Relaxed structures: W2S3Se

In W2S3Se, one S atom in 12 (site 2 of 3) was replaced by N or As. All runs used one cell of 24 atoms, in which the atoms and the lattice relaxed.

N substituting for S (site 2 of 3) in W2S3Se (P3m1), 1 in 12, spin-polarized, relaxed in PBE+D3(BJ) (VASP):
{"group": "P3m1", "cell": {"a": 6.349, "c": 12.25}, "sites": [["N", "1a", 0, 0, 0.343], ["S", "1c", "2/3", "1/3", 0.6192], ["S", "1c", "2/3", "1/3", 0.8753], ["S", "3d", 0.0025, 0.5012, 0.3878], ["S", "3d", 0.1661, 0.3321, 0.6193], ["S", "3d", 0.1672, 0.3343, 0.8752], ["Se", "1a", 0, 0, 0.1096], ["Se", "3d", 0.0018, 0.5009, 0.1223], ["W", "1a", 0, 0, 0.7479], ["W", "1c", "2/3", "1/3", 0.263], ["W", "3d", 0.1586, 0.3171, 0.2623], ["W", "3d", 0.5, 0, 0.7471]]}

As substituting for S (site 2 of 3) in W2S3Se (P3m1), 1 in 12, relaxed in PBE+D3(BJ) (VASP):
{"group": "P3m1", "cell": {"a": 6.397, "c": 12.194}, "sites": [["As", "1a", 0, 0, 0.3988], ["S", "1c", "2/3", "1/3", 0.6177], ["S", "1c", "2/3", "1/3", 0.8732], ["S", "3d", 0.0003, 0.5001, 0.3839], ["S", "3d", 0.166, 0.3319, 0.6179], ["S", "3d", 0.1669, 0.3338, 0.8737], ["Se", "1a", 0, 0, 0.1186], ["Se", "3d", 0.501, 0.002, 0.1161], ["W", "1a", 0, 0, 0.7461], ["W", "1c", "2/3", "1/3", 0.2588], ["W", "3d", 0.0001, 0.5001, 0.7453], ["W", "3d", 0.1675, 0.3351, 0.2586]]}
